Relaxed structures: MnAlGe

In MnAlGe, one Mn atom in 8 was replaced by Si, Ru or Pd. All runs used one cell of 24 atoms, in which the atoms and the lattice relaxed.

Si substituting for Mn in MnAlGe (P4/nmm), 1 in 8, spin-polarized, relaxed in r2SCAN:
{"group": "I-4m2", "cell": {"a": 7.754, "c": 12.08}, "sites": [["Al", "8i", 0, 0.2479, 0.3581], ["Al", "8i", 0, 0.2555, 0.8419], ["Ge", "8i", 0, 0.2517, 0.6332], ["Ge", "8i", 0, 0.258, 0.1514], ["Mn", "2b", 0, 0, 0.5], ["Mn", "4f", 0, 0.5, 0.0032], ["Mn", "8g", 0.2268, 0.2268, 0], ["Si", "2a", 0, 0, 0]]}

Si substituting for Mn in MnAlGe (P4/nmm), 1 in 8, spin-polarized, relaxed in PBEsol:
{"group": "I-4m2", "cell": {"a": 7.728, "c": 11.666}, "sites": [["Al", "8i", 0, 0.2437, 0.3664], ["Al", "8i", 0, 0.2584, 0.8419], ["Ge", "8i", 0, 0.2495, 0.624], ["Ge", "8i", 0, 0.2608, 0.1513], ["Mn", "2b", 0, 0, 0.5], ["Mn", "4f", 0, 0.5, 0.0046], ["Mn", "8g", 0.2273, 0.2273, 0], ["Si", "2a", 0, 0, 0]]}

Ru substituting for Mn in MnAlGe (P4/nmm), 1 in 8, spin-polarized, relaxed in r2SCAN:
{"group": "I-4m2", "cell": {"a": 7.805, "c": 11.866}, "sites": [["Al", "8i", 0, 0.2468, 0.3489], ["Al", "8i", 0, 0.249, 0.8542], ["Ge", "8i", 0, 0.2498, 0.6435], ["Ge", "8i", 0, 0.2542, 0.1378], ["Mn", "2b", 0, 0, 0.5], ["Mn", "4f", 0, 0.5, 0.5009], ["Mn", "8g", 0.2434, 0.2434, 0.5], ["Ru", "2a", 0, 0, 0]]}

Ru substituting for Mn in MnAlGe (P4/nmm), 1 in 8, spin-polarized, relaxed in PBEsol:
{"group": "I-4m2", "cell": {"a": 7.771, "c": 11.585}, "sites": [["Al", "8i", 0, 0.249, 0.3516], ["Al", "8i", 0, 0.2506, 0.8569], ["Ge", "8i", 0, 0.2502, 0.6394], ["Ge", "8i", 0, 0.2565, 0.1338], ["Mn", "2b", 0, 0, 0.5], ["Mn", "4f", 0, 0.5, 0.5019], ["Mn", "8g", 0.2428, 0.2428, 0.5], ["Ru", "2a", 0, 0, 0]]}

Pd substituting for Mn in MnAlGe (P4/nmm), 1 in 8, spin-polarized, relaxed in r2SCAN:
{"group": "I-4m2", "cell": {"a": 7.84, "c": 11.909}, "sites": [["Al", "8i", 0, 0.2469, 0.3498], ["Al", "8i", 0, 0.2495, 0.8526], ["Ge", "8i", 0, 0.2494, 0.6424], ["Ge", "8i", 0, 0.2585, 0.14], ["Mn", "2b", 0, 0, 0.5], ["Mn", "4f", 0, 0.5, 0.5022], ["Mn", "8g", 0.2431, 0.2431, 0.5], ["Pd", "2a", 0, 0, 0]]}

Pd substituting for Mn in MnAlGe (P4/nmm), 1 in 8, spin-polarized, relaxed in PBEsol:
{"group": "I-4m2", "cell": {"a": 7.777, "c": 11.576}, "sites": [["Al", "8i", 0, 0.2472, 0.3547], ["Al", "8i", 0, 0.2533, 0.8542], ["Ge", "8i", 0, 0.2501, 0.6363], ["Ge", "8i", 0, 0.2608, 0.1381], ["Mn", "2b", 0, 0, 0.5], ["Mn", "4f", 0, 0.5, 0.5006], ["Mn", "8g", 0.2477, 0.2477, 0.5], ["Pd", "2a", 0, 0, 0]]}
